Relaxed structures: CaAu2Cd

In CaAu2Cd, one Au atom in 16 was replaced by Li, Zn or Ag. All runs used one cell of 32 atoms, in which the atoms and the lattice relaxed.

CaAu2Cd (Fm-3m), relaxed in r2SCAN (VASP):
{"group": "Fm-3m", "cell": {"a": 6.967}, "sites": [["Au", "8c", 0.25, 0.25, 0.25], ["Ca", "4b", 0, 0, 0.5], ["Cd", "4a", 0, 0, 0]]}

Li substituting for Au in CaAu2Cd (Fm-3m), 1 in 16, relaxed in r2SCAN (VASP):
{"group": "F-43m", "cell": {"a": 13.95}, "sites": [["Au", "4b", 0, 0, 0.5], ["Au", "4c", 0.25, 0.25, 0.25], ["Au", "4d", 0.25, 0.25, 0.75], ["Au", "24f", 0, 0, 0.2403], ["Au", "24g", 0.0007, 0.25, 0.25], ["Ca", "16e", 0.1241, 0.1241, 0.3759], ["Ca", "16e", 0.1288, 0.1288, 0.8712], ["Cd", "16e", 0.1228, 0.1228, 0.6228], ["Cd", "16e", 0.1259, 0.1259, 0.1259], ["Li", "4a", 0, 0, 0]]}

Li substituting for Au in CaAu2Cd (Fm-3m), 1 in 16, relaxed in PBEsol (VASP):
{"group": "F-43m", "cell": {"a": 13.772}, "sites": [["Au", "4b", 0, 0, 0.5], ["Au", "4c", 0.25, 0.25, 0.25], ["Au", "4d", 0.25, 0.25, 0.75], ["Au", "24f", 0, 0, 0.243], ["Au", "24g", 0.0007, 0.25, 0.25], ["Ca", "16e", 0.1242, 0.1242, 0.3758], ["Ca", "16e", 0.1281, 0.1281, 0.8719], ["Cd", "16e", 0.1235, 0.1235, 0.6235], ["Cd", "16e", 0.1259, 0.1259, 0.1259], ["Li", "4a", 0, 0, 0]]}

Zn substituting for Au in CaAu2Cd (Fm-3m), 1 in 16, relaxed in r2SCAN (VASP):
{"group": "F-43m", "cell": {"a": 13.931}, "sites": [["Au", "4b", 0, 0, 0.5], ["Au", "4c", 0.25, 0.25, 0.25], ["Au", "4d", 0.25, 0.25, 0.75], ["Au", "24f", 0, 0, 0.246], ["Au", "24g", 0.0012, 0.25, 0.25], ["Ca", "16e", 0.1245, 0.1245, 0.3755], ["Ca", "16e", 0.1269, 0.1269, 0.8731], ["Cd", "16e", 0.1241, 0.1241, 0.6241], ["Cd", "16e", 0.1247, 0.1247, 0.1247], ["Zn", "4a", 0, 0, 0]]}

Zn substituting for Au in CaAu2Cd (Fm-3m), 1 in 16, relaxed in PBEsol (VASP):
{"group": "F-43m", "cell": {"a": 13.756}, "sites": [["Au", "4b", 0, 0, 0.5], ["Au", "4c", 0.25, 0.25, 0.25], ["Au", "4d", 0.25, 0.25, 0.75], ["Au", "24f", 0, 0, 0.2471], ["Au", "24g", 0.0009, 0.25, 0.25], ["Ca", "16e", 0.1247, 0.1247, 0.3753], ["Ca", "16e", 0.1265, 0.1265, 0.8735], ["Cd", "16e", 0.1244, 0.1244, 0.6244], ["Cd", "16e", 0.1248, 0.1248, 0.1248], ["Zn", "4a", 0, 0, 0]]}

Ag substituting for Au in CaAu2Cd (Fm-3m), 1 in 16, relaxed in r2SCAN (VASP):
{"group": "F-43m", "cell": {"a": 13.939}, "sites": [["Ag", "4a", 0, 0, 0], ["Au", "4b", 0, 0, 0.5], ["Au", "4c", 0.25, 0.25, 0.25], ["Au", "4d", 0.25, 0.25, 0.75], ["Au", "24f", 0, 0, 0.2455], ["Au", "24g", 0.0009, 0.25, 0.25], ["Ca", "16e", 0.1245, 0.1245, 0.3755], ["Ca", "16e", 0.1271, 0.1271, 0.8729], ["Cd", "16e", 0.1239, 0.1239, 0.6239], ["Cd", "16e", 0.1252, 0.1252, 0.1252]]}

Ag substituting for Au in CaAu2Cd (Fm-3m), 1 in 16, relaxed in PBEsol (VASP):
{"group": "F-43m", "cell": {"a": 13.763}, "sites": [["Ag", "4a", 0, 0, 0], ["Au", "4b", 0, 0, 0.5], ["Au", "4c", 0.25, 0.25, 0.25], ["Au", "4d", 0.25, 0.25, 0.75], ["Au", "24f", 0, 0, 0.2468], ["Au", "24g", 0.0008, 0.25, 0.25], ["Ca", "16e", 0.1246, 0.1246, 0.3754], ["Ca", "16e", 0.1267, 0.1267, 0.8733], ["Cd", "16e", 0.1243, 0.1243, 0.6243], ["Cd", "16e", 0.1251, 0.1251, 0.1251]]}
